Computed properties of Na4Ag2SbBi (Amm2)

The starting structure is a calculated one from the Open Quantum Materials Database.

PBEsol: plane-wave DFT (VASP), gave the structure
HSE06: hybrid DFT (VASP), relaxed for itself
SevenNet-l3i5: machine-learned potential, relaxed for itself
r2SCAN: meta-GGA DFT (GPAW), relaxed for itself

Computing times, on virtual CPUs of a shared Intel Xeon server
Method | k-points | One run
PBEsol (VASP) | 5×5×5 | not given
r2SCAN (GPAW) | 5×5×5 | 7.4 min on 8 CPUs
HSEsol (VASP) | 3×3×3 | not given
HSE06 (VASP) | 3×3×3 | not given
SevenNet-l3i5 | n/a | under 1 s on 1 CPU
One run is the wall time to compute the 8-atom cell from scratch, at fixed geometry with those k-points, plus any analysis of its bands, orbitals and charges, which differs between methods. Semilocal runs correct the energies, forces and stresses of HSE06 (VASP) for a coarse k-mesh, and a single run's time leaves them out.

Spin-orbit coupling is left out of the properties listed below, though the crystal holds Bi and Sb. The HSE06 k-mesh is coarse, which can put its gap about 0.05 eV off.

The crystal is orthorhombic (Amm2). Its primitive cell in extended XYZ format, in Å:
8
Lattice="5.7404 0 0 0 4.6551 3.9157 0 -4.6551 3.9157" pbc="T T T"
Na 0 -2.998 3.921
Na 0 2.998 3.921
Na 2.87 1.683 2.431
Na 2.87 -1.683 2.431
Ag 1.436 0 5.2
Ag 4.305 0 5.2
Sb 2.87 0 7.477
Bi 0 0 2.832

At 0 K, PBEsol finds no imaginary vibration at the zone centre.

Property | PBEsol | HSE06 | SevenNet-l3i5 | r2SCAN
Band gap (eV) | 0.51 | 1.01 | n/a | 0.84
Formation energy (eV/atom) | −0.300 | −0.392 | −0.338 | −0.406
Volume per atom (Å³) | 26.16 | 27.17 | 27.56 | 26.84
Bulk modulus (GPa) | 26 | n/a | 24 | n/a
Harmonic-mean hole mass (m_e) | 0.33 | n/a | n/a | n/a
Shear modulus (GPa) | 15 | n/a | 10 | n/a
Debye temperature from elasticity (K) | 192 | n/a | 157 | n/a

In PBEsol the valence edge is mainly Bi p and Sb p.